Crystal record: Sc3IrRhCu (C2/m)

Sc3IrRhCu was modelled from Sc3Ir2Cu (Cmmm) by replacing 50% of the Ir by Rh in an ordered pattern.

How was it computed?
We optimised the atoms and lattice with plane-wave r2SCAN in VASP, keeping the symmetry. We then ran SOGGA (VASP) on the result. For comparison we relaxed it with PBEsol (Quantum ESPRESSO) and the machine-learned potential SevenNet-0.

Computing times, on virtual CPUs of a shared Intel Xeon server
Method | k-points | One run
r2SCAN (VASP) | 7×7×5 | not given
PBEsol (Quantum ESPRESSO) | 7×7×5 | 6.1 min on 16 CPUs
SOGGA (VASP) | 7×7×5 | not given
SevenNet-0 | n/a | under 1 s on 1 CPU
One run is the wall time to compute the 12-atom cell from scratch, at fixed geometry with those k-points, plus any analysis of its bands, orbitals and charges, which differs between methods.

SOGGA is a GGA for solids, which keeps the gradient expansion to second order. The density of states is a broadened average over interpolated bands, and can be 20% or more from the value at the Fermi level itself.

Where are the atoms?
The crystal is monoclinic (C2/m). Its primitive cell in fractional coordinates:
a, b, c = 5.587, 5.587, 7.275 Å; α, β, γ = 105.09°, 74.91°, 110.67°
Sc 0 0 0
Sc 0.5 0.5 0
Sc 0.1657 0.8341 0.3366
Sc 0.6659 0.3343 0.3366
Sc 0.3341 0.6657 0.6634
Sc 0.8343 0.1659 0.6634
Cu 0.5 0 0
Cu 0 0.5 0
Rh 0.3332 0.1668 0.6676
Rh 0.6668 0.8332 0.3324
Ir 0.8327 0.6673 0.669
Ir 0.1673 0.3327 0.331

What does the calculation predict?
Property | r2SCAN | PBEsol | SevenNet-0 | SOGGA
Formation energy (eV/atom) | −0.845 | −0.770 | −0.822 | n/a
Volume per atom (Å³) | 16.79 | 16.30 | 17.19 | n/a
Bulk modulus (GPa) | n/a | n/a | 132 | n/a
Density of states within 0.4 eV of E_F (states/eV per atom) | 0.52 | 0.56 | n/a | 0.57

It has no band gap in r2SCAN.

What is known of its stability?
At 0 K, SevenNet-0 finds it unstable, with imaginary vibration at the zone centre (down to 32i cm⁻¹). Its r2SCAN energy of mixing from Sc3Ir2Cu and Sc3Rh2Cu in the Cmmm structure is −5 meV/atom.